Sr4Ca3Zn2 (C2/m)

The starting structure is a calculated one from the Alexandria database (agm005618850).

How was it computed?
r2SCAN: meta-GGA DFT (our DFT code), gave the structure
HSE06: hybrid DFT (our DFT code), at the r2SCAN geometry
PBEsol: plane-wave DFT (our DFT code), relaxed for itself
SevenNet-l3i5: machine-learned potential, relaxed for itself

Computing times, on virtual CPUs of a shared AMD EPYC server
Method | k-points | One run
r2SCAN (our DFT code) | 7×7×4 | 1.9 min on 1 CPU
r2SCAN (VASP) | 7×7×4 | not given
PBEsol (our DFT code) | 7×7×4 | 66 s on 1 CPU
r2SCAN (our DFT code, second run) | 7×7×4 | 92 s on 1 CPU
HSE06 (our DFT code) | 7×7×4 | 64 s on 12 CPUs
HSEsol (our DFT code) | 7×7×4 | 52 s on 12 CPUs
SevenNet-l3i5 | n/a | under 1 s on 1 CPU
One run is the wall time to compute the 9-atom cell from scratch, at fixed geometry with those k-points, plus any analysis of its bands, orbitals and charges, which differs between methods.

HSE06 tends to make a metal's bands too wide and its moments too large, so a GGA is often nearer to measurement. The density of states is a broadened average over interpolated bands, and can be 20% or more from the value at the Fermi level itself.

Where are the atoms?
The crystal is monoclinic (C2/m). Its primitive cell in POSCAR format:
Sr4Ca3Zn2
1.0
0 -4.2697 0
9.6879 2.1348 -0.075
-4.6333 0 9.1385
Ca Zn Sr
3 2 4
Direct
0 0 0
0.0741 0.1481 0.6984
0.9259 0.8519 0.3016
0.4021 0.8042 0.0704
0.5979 0.1958 0.9296
0.2285 0.457 0.1492
0.7715 0.543 0.8508
0.3765 0.7529 0.6172
0.6235 0.2471 0.3828

What does the calculation predict?
Property | r2SCAN | HSE06 | PBEsol | SevenNet-l3i5
Formation energy (eV/atom) | −0.064 | n/a | −0.045 | −0.098
Volume per atom (Å³) | 41.84 | n/a | 39.41 | 42.76
Bulk modulus (GPa) | n/a | n/a | 17 | 12
Density of states at E_F (states/eV per atom) | 1.10 | 0.91 | 1.26 | n/a
Shear modulus (GPa) | n/a | n/a | 5 | 7
Debye temperature from elasticity (K) | n/a | n/a | 126 | 152
Highest phonon at Γ (cm⁻¹) | n/a | n/a | 164 | 177

It has no band gap in r2SCAN. It has none in HSE06 or HSEsol either.

What is known of its stability?
At 0 K, PBEsol finds no imaginary vibration at the zone centre.